Relaxed structures: MgHf2O5

Biaxial strain was applied to MgHf2O5 in the (010) plane. Positive strain is tensile. Indices refer to the conventional cell of the ordered crystal (Cmcm). The atoms and the rest of the lattice relaxed, so that the only stress is the imposed one.

MgHf2O5 (Cmcm), -1% biaxial strain in the (010) plane, relaxed in PBEsol (VASP):
{"group": "Cmcm", "cell": {"a": 3.896, "b": 10.339, "c": 10.255}, "sites": [["Hf", "8f", 0, 0.136, 0.5675], ["Mg", "4c", 0, 0.1867, 0.25], ["O", "4c", 0, 0.2274, 0.75], ["O", "8f", 0, 0.0486, 0.1144], ["O", "8f", 0, 0.3052, 0.0667]]}

MgHf2O5 (Cmcm), -0.5% biaxial strain in the (010) plane, relaxed in PBEsol (VASP):
{"group": "Cmcm", "cell": {"a": 3.916, "b": 10.297, "c": 10.307}, "sites": [["Hf", "8f", 0, 0.1365, 0.5676], ["Mg", "4c", 0, 0.1866, 0.25], ["O", "4c", 0, 0.2272, 0.75], ["O", "8f", 0, 0.0488, 0.1139], ["O", "8f", 0, 0.3057, 0.0666]]}

MgHf2O5 (Cmcm), +0.5% biaxial strain in the (010) plane, relaxed in PBEsol (VASP):
{"group": "Cmcm", "cell": {"a": 3.955, "b": 10.215, "c": 10.41}, "sites": [["Hf", "8f", 0, 0.1375, 0.5678], ["Mg", "4c", 0, 0.1863, 0.25], ["O", "4c", 0, 0.2267, 0.75], ["O", "8f", 0, 0.0493, 0.113], ["O", "8f", 0, 0.3067, 0.0665]]}

MgHf2O5 (Cmcm), +1% biaxial strain in the (010) plane, relaxed in PBEsol (VASP):
{"group": "Cmcm", "cell": {"a": 3.975, "b": 10.175, "c": 10.462}, "sites": [["Hf", "8f", 0, 0.1381, 0.5678], ["Mg", "4c", 0, 0.1861, 0.25], ["O", "4c", 0, 0.2265, 0.75], ["O", "8f", 0, 0.0495, 0.1125], ["O", "8f", 0, 0.3072, 0.0664]]}

MgHf2O5 (Cmcm), +1% biaxial strain in the (010) plane, other dimensions held, relaxed in PBEsol (VASP):
{"group": "Cmcm", "cell": {"a": 3.975, "b": 10.256, "c": 10.462}, "sites": [["Hf", "8f", 0, 0.1377, 0.5676], ["Mg", "4c", 0, 0.1856, 0.25], ["O", "4c", 0, 0.2255, 0.75], ["O", "8f", 0, 0.049, 0.1124], ["O", "8f", 0, 0.3067, 0.066]]}
